Relaxed structures: Ti2InN

The amount of Hf in Ti2InN was varied, by putting it in place of one In atom in cells of 32 and 16 atoms. In each cell the atoms and the lattice relaxed.

Hf substituting for In in Ti2InN (P63/mmc), 12.5% Hf, relaxed in r2SCAN:
{"group": "P-6m2", "cell": {"a": 6.119, "c": 14.144}, "sites": [["Hf", "1a", 0, 0, 0], ["In", "1f", "2/3", "1/3", 0.5], ["In", "3j", 0.0054, 0.5027, 0], ["In", "3k", 0.1673, 0.3346, 0.5], ["N", "2h", "1/3", "2/3", 0.2522], ["N", "6n", 0.3348, 0.1674, 0.252], ["Ti", "2g", 0, 0, 0.3322], ["Ti", "2i", "2/3", "1/3", 0.169], ["Ti", "6n", 0.1645, 0.3289, 0.1733], ["Ti", "6n", 0.5004, 0.0009, 0.3306]]}

Hf substituting for In in Ti2InN (P63/mmc), 12.5% Hf, relaxed in PBEsol:
{"group": "P-6m2", "cell": {"a": 6.082, "c": 14.017}, "sites": [["Hf", "1a", 0, 0, 0], ["In", "1f", "2/3", "1/3", 0.5], ["In", "3j", 0.0047, 0.5023, 0], ["In", "3k", 0.1672, 0.3344, 0.5], ["N", "2h", "1/3", "2/3", 0.2519], ["N", "6n", 0.3346, 0.1673, 0.2519], ["Ti", "2g", 0, 0, 0.3317], ["Ti", "2i", "2/3", "1/3", 0.1699], ["Ti", "6n", 0.1647, 0.3294, 0.1732], ["Ti", "6n", 0.5004, 0.0008, 0.3302]]}

Hf substituting for In in Ti2InN (P63/mmc), 12.5% Hf, relaxed in r2SCAN+SOC:
{"group": "P-6m2", "cell": {"a": 6.12, "c": 14.138}, "sites": [["Hf", "1a", 0, 0, 0], ["In", "1f", "2/3", "1/3", 0.5], ["In", "3j", 0.0053, 0.5027, 0], ["In", "3k", 0.1673, 0.3345, 0.5], ["N", "2h", "1/3", "2/3", 0.2521], ["N", "6n", 0.3348, 0.1674, 0.252], ["Ti", "2g", 0, 0, 0.3322], ["Ti", "2i", "2/3", "1/3", 0.1691], ["Ti", "6n", 0.1645, 0.329, 0.1732], ["Ti", "6n", 0.5004, 0.0008, 0.3306]]}

Hf substituting for In in Ti2InN (P63/mmc), 12.5% Hf, relaxed in HSE06:
{"group": "P-6m2", "cell": {"a": 6.084, "c": 14.133}, "sites": [["Hf", "1a", 0, 0, 0], ["In", "1f", "2/3", "1/3", 0.5], ["In", "3j", 0.0056, 0.5028, 0], ["In", "3k", 0.1673, 0.3347, 0.5], ["N", "2h", "1/3", "2/3", 0.2525], ["N", "6n", 0.3348, 0.1674, 0.2521], ["Ti", "2g", 0, 0, 0.3323], ["Ti", "2i", "2/3", "1/3", 0.1692], ["Ti", "6n", 0.1647, 0.3295, 0.1739], ["Ti", "6n", 0.5005, 0.0009, 0.3306]]}

Hf substituting for In in Ti2InN (P63/mmc), 12.5% Hf, relaxed in HSE12s:
{"group": "P-6m2", "cell": {"a": 6.067, "c": 14.132}, "sites": [["Hf", "1a", 0, 0, 0], ["In", "1f", "2/3", "1/3", 0.5], ["In", "3j", 0.0057, 0.5028, 0], ["In", "3k", 0.1673, 0.3346, 0.5], ["N", "2h", "1/3", "2/3", 0.2525], ["N", "6n", 0.3347, 0.1673, 0.2522], ["Ti", "2g", 0, 0, 0.3323], ["Ti", "2i", "2/3", "1/3", 0.1693], ["Ti", "6n", 0.1649, 0.3298, 0.1741], ["Ti", "6n", 0.5005, 0.0009, 0.3305]]}

Hf substituting for In in Ti2InN (P63/mmc), 25% Hf, relaxed in r2SCAN:
16
Lattice="3.0602 0 0 -1.5301 2.6502 0 0 0 28.4657" pbc="T T T"
Ti 1.53 0.883 0.998
Hf 0 1.767 3.558
Ti 1.53 0.883 6.118
N 0 0 7.274
Ti 0 1.767 8.371
In 1.53 0.883 10.761
Ti 0 1.767 13.155
N 0 0 14.274
Ti 1.53 0.883 15.398
In 0 1.767 17.791
Ti 1.53 0.883 20.184
N 0 0 21.308
Ti 0 1.767 22.427
In 1.53 0.883 24.822
Ti 0 1.767 27.212
N 0 0 28.308

Hf substituting for In in Ti2InN (P63/mmc), 25% Hf, relaxed in PBEsol:
16
Lattice="3.0393 0 0 -1.5197 2.6321 0 0 0 28.2438" pbc="T T T"
Ti 1.52 0.877 0.976
Hf 0 1.755 3.53
Ti 1.52 0.877 6.085
N 0 0 7.217
Ti 0 1.755 8.306
In 1.52 0.877 10.68
Ti 0 1.755 13.059
N 0 0 14.165
Ti 1.52 0.877 15.275
In 0 1.755 17.652
Ti 1.52 0.877 20.029
N 0 0 21.139
Ti 0 1.755 22.245
In 1.52 0.877 24.624
Ti 0 1.755 26.998
N 0 0 28.087

Hf substituting for In in Ti2InN (P63/mmc), 25% Hf, relaxed in r2SCAN+SOC:
16
Lattice="3.0607 0 0 -1.5304 2.6506 0 0 0 28.4433" pbc="T T T"
Ti 1.53 0.884 1.002
Hf 0 1.767 3.555
Ti 1.53 0.884 6.109
N 0 0 7.266
Ti 0 1.767 8.362
In 1.53 0.884 10.751
Ti 0 1.767 13.144
N 0 0 14.263
Ti 1.53 0.884 15.386
In 0 1.767 17.777
Ti 1.53 0.884 20.168
N 0 0 21.292
Ti 0 1.767 22.41
In 1.53 0.884 24.803
Ti 0 1.767 27.192
N 0 0 28.288

Hf substituting for In in Ti2InN (P63/mmc), 25% Hf, relaxed in HSE06:
16
Lattice="3.0422 0 0 -1.5211 2.6347 0 0 0 28.4559" pbc="T T T"
Ti 1.521 0.878 0.988
Hf 0 1.756 3.557
Ti 1.521 0.878 6.126
N 0 0 7.27
Ti 0 1.756 8.362
In 1.521 0.878 10.75
Ti 0 1.756 13.142
N 0 0 14.264
Ti 1.521 0.878 15.389
In 0 1.756 17.785
Ti 1.521 0.878 20.181
N 0 0 21.306
Ti 0 1.756 22.428
In 1.521 0.878 24.82
Ti 0 1.756 27.208
N 0 0 28.3

Hf substituting for In in Ti2InN (P63/mmc), 25% Hf, relaxed in HSE12s:
16
Lattice="3.0351 0 0 -1.5175 2.6285 0 0 0 28.4515" pbc="T T T"
Ti 1.518 0.876 0.983
Hf 0 1.752 3.556
Ti 1.518 0.876 6.13
N 0 0 7.272
Ti 0 1.752 8.362
In 1.518 0.876 10.752
Ti 0 1.752 13.143
N 0 0 14.263
Ti 1.518 0.876 15.386
In 0 1.752 17.782
Ti 1.518 0.876 20.178
N 0 0 21.301
Ti 0 1.752 22.421
In 1.518 0.876 24.813
Ti 0 1.752 27.202
N 0 0 28.293
